Computed properties of K4LiI5 (R-3m)

K4LiI5 was modelled from Na4LiI5 (R-3m) by replacing Na by K.

How was it computed?
Structure relaxed by r2SCAN in our DFT code. Also run on that structure: the hybrid HISS+SOC (our DFT code). Relaxed separately: PBEsol (our DFT code).

Computing times, on virtual CPUs of a shared AMD EPYC server
Method | k-points | One run
r2SCAN (our DFT code) | 5×5×5 | 59 s on 1 CPU
PBEsol (our DFT code) | 5×5×5 | 47 s on 1 CPU
r2SCAN+SOC (our DFT code) | 5×5×5 | 66 s on 2 CPUs
HSE06 (VASP) | 3×3×3 | not given
HISS+SOC (our DFT code) | 3×3×3 | 77 s on 8 CPUs
One run is the wall time to compute the 10-atom cell from scratch, at fixed geometry with those k-points, plus any analysis of its bands, orbitals and charges, which differs between methods.

A machine-learned potential finds that this structure, once disturbed, distorts and gains at least 9 meV per atom. The formation energy's elemental references include the I2 molecule. HISS is a doubly range-separated hybrid on PBE, with exact exchange only at middle range.

Where are the atoms?
The crystal is trigonal (R-3m). Its primitive cell in extended XYZ format, in Å:
10
Lattice="4.83 0 0 -2.415 -4.1829 0 0 2.7886 -20.2517" pbc="T T T"
Li 0 0 0
K 2.415 -1.394 -7.997
K 0 0 -12.255
K 2.415 1.394 -16.513
K 0 -2.789 -3.739
I 2.415 1.394 -10.126
I 2.415 -1.394 -14.384
I 0 0 -5.867
I 2.415 -1.394 -1.596
I 0 0 -18.656

K has 6 I at 3.51 to 3.52 Å; Li has 6 I at 3.21 Å.

What is known of its stability?
At 0 K, r2SCAN finds it unstable, with imaginary vibration at the zone centre (down to 58i cm⁻¹), though PBEsol finds no imaginary vibration at the zone centre.

What does the calculation predict?
Property | r2SCAN | PBEsol | HISS+SOC
Band gap (eV) | 4.48 | 3.75 | 4.85
Formation energy (eV/atom) | −1.735 | −1.555 | n/a
Volume per atom (Å³) | 40.92 | 39.18 | n/a
Mean static permittivity | n/a | 13.8 | n/a
Bulk modulus (GPa) | n/a | 14 | n/a
Harmonic-mean electron mass (m_e) | 0.333 | 0.311 | n/a

In r2SCAN the gap is nearly direct; the valence edge is mainly I p; the conduction edge is mainly K s and I s.